Relaxed structures: Ca4IrZn

Films of Ca4IrZn with (001) faces were cut to different thicknesses. Each has the bulk's composition, and bare surfaces. Indices refer to the conventional cell of the ordered crystal (C2/c). The in-plane lattice was held at the bulk's, and all atoms relaxed.

Ca4IrZn (C2/c), relaxed in LDA (SIESTA):
{"group": "C2/c", "cell": {"a": 8.726, "b": 13.051, "c": 5.948, "beta": 113.5}, "sites": [["Ca", "8f", 0.1116, 0.1714, 0.5664], ["Ca", "8f", 0.212, 0.4285, 0.84], ["Ir", "4e", 0, 0.0003, 0.75], ["Zn", "4e", 0, 0.3722, 0.25]]}

The (001) surface of Ca4IrZn (C2/c), 5.5 Å film, relaxed in PBEsol (GPAW):
12
Lattice="8.1206 -0.0038 0 -3.0187 7.5387 0 0 0 17.6097" pbc="T T F"
Ca 6.847 2.733 6.436
Ca 2.236 4.09 6.888
Ca 5.387 6.686 7.386
Ca 3.623 0.723 8.045
Ir 0.726 1.834 8.174
Zn 4.85 3.684 8.603
Zn 6.582 1.203 9.007
Ir 2.585 3.057 9.435
Ca -0.311 4.167 9.564
Ca 3.026 5.739 10.224
Ca 1.075 0.801 10.722
Ca 4.585 2.153 11.174

The (001) surface of Ca4IrZn (C2/c), 5.5 Å film, relaxed in LDA (SIESTA):
12
Lattice="7.8467 -0.0492 0 -2.9591 7.2675 0 0 0 17.6097" pbc="T T F"
Ca 6.605 2.703 6.438
Ca 2.178 3.968 6.964
Ca 5.098 6.38 7.378
Ca 3.481 0.597 8.047
Ir 0.69 1.765 8.107
Zn 4.736 3.449 8.656
Zn 6.283 1.187 8.954
Ir 2.482 2.92 9.502
Ca -0.309 4.088 9.562
Ca 2.961 5.523 10.232
Ca 0.994 0.717 10.646
Ca 4.414 1.933 11.172

The (001) surface of Ca4IrZn (C2/c), 8.2 Å film, relaxed in PBEsol (GPAW):
18
Lattice="8.1206 -0.0038 0 -3.0187 7.5387 0 0 0 20.3498" pbc="T T F"
Ca 6.91 2.1 6.375
Ca -2.275 6.846 7.002
Ca 3.508 3.736 7.642
Zn 2.713 6.953 7.677
Ir 1.207 2.017 7.804
Ca 0.223 4.542 8.408
Ca 3.162 0.54 9.232
Ca -0.359 1.22 9.803
Ir 2.061 3.062 10.175
Zn -2.031 5.833 10.175
Ca 2.873 5.993 10.547
Ca 4.811 2.976 11.118
Ca 0.005 4.219 11.941
Ir 2.715 4.243 12.545
Zn 6.811 1.008 12.672
Ca 1.973 1.468 12.708
Ca 5.058 5.679 13.347
Ca 1.737 6.456 13.975

The (001) surface of Ca4IrZn (C2/c), 8.2 Å film, relaxed in LDA (SIESTA):
18
Lattice="7.8467 -0.0492 0 -2.9591 7.2675 0 0 0 20.3498" pbc="T T F"
Ca 6.615 2.009 6.347
Ca -2.221 6.556 6.935
Ir 1.138 1.898 7.646
Ca 3.48 3.619 7.835
Zn 2.591 6.678 7.767
Ca 0.216 4.37 8.416
Ca 3.039 0.518 9.181
Ca -0.384 1.206 9.679
Ir 1.971 2.936 10.175
Zn -2.01 5.631 10.175
Ca 2.703 5.764 10.671
Ca 4.613 2.842 11.169
Ca -0.013 4.033 11.933
Ca 1.897 1.281 12.515
Zn 6.573 0.922 12.583
Ir 2.625 4.094 12.704
Ca 4.9 5.435 13.415
Ca 1.597 6.236 14.003

The (001) surface of Ca4IrZn (C2/c), 11.0 Å film, relaxed in PBEsol (GPAW):
24
Lattice="8.1206 -0.0038 0 -3.0187 7.5387 0 0 0 23.0898" pbc="T T F"
Ca 6.698 2.166 6.517
Ca -2.341 6.912 7.026
Ca 3.173 3.927 7.393
Ir 1.057 2.104 7.814
Zn 2.786 6.975 7.802
Ca 0.065 4.594 8.61
Ca 3.268 0.757 8.932
Ca -0.401 1.185 9.881
Ir 2.017 3.13 10.132
Zn -1.742 6.184 10.33
Ca 2.649 5.953 10.735
Ca 4.825 3.355 10.832
Ca 0.141 3.981 12.258
Ca 2.318 1.382 12.354
Zn 6.709 1.151 12.759
Ir 2.95 4.205 12.958
Ca 5.368 6.15 13.209
Ca 1.699 6.578 14.158
Ca 4.902 2.741 14.479
Zn 2.181 0.36 15.288
Ir 3.909 5.231 15.275
Ca 1.794 3.408 15.697
Ca 7.308 0.423 16.064
Ca -1.731 5.169 16.572

The (001) surface of Ca4IrZn (C2/c), 11.0 Å film, relaxed in LDA (SIESTA):
24
Lattice="7.8467 -0.0492 0 -2.9591 7.2675 0 0 0 23.0898" pbc="T T F"
Ca 6.389 2.117 6.542
Ca -2.349 6.644 7.036
Ca 3.154 3.784 7.616
Ir 0.982 2.03 7.701
Zn 2.57 6.75 7.84
Ca 0.076 4.475 8.625
Ca 3.063 0.719 9.004
Ca -0.379 1.251 9.816
Ir 1.959 3.055 10.221
Zn -1.862 5.936 10.325
Ca 2.669 5.81 10.743
Ca 4.695 3.068 10.904
Ca 0.063 3.959 12.186
Ca 2.089 1.217 12.347
Zn 6.62 1.091 12.764
Ir 2.799 3.972 12.869
Ca 5.137 5.776 13.274
Ca 1.695 6.308 14.086
Ca 4.682 2.552 14.465
Zn 2.189 0.277 15.25
Ir 3.776 4.997 15.389
Ca 1.605 3.244 15.474
Ca 7.108 0.383 16.053
Ca -1.63 4.911 16.547
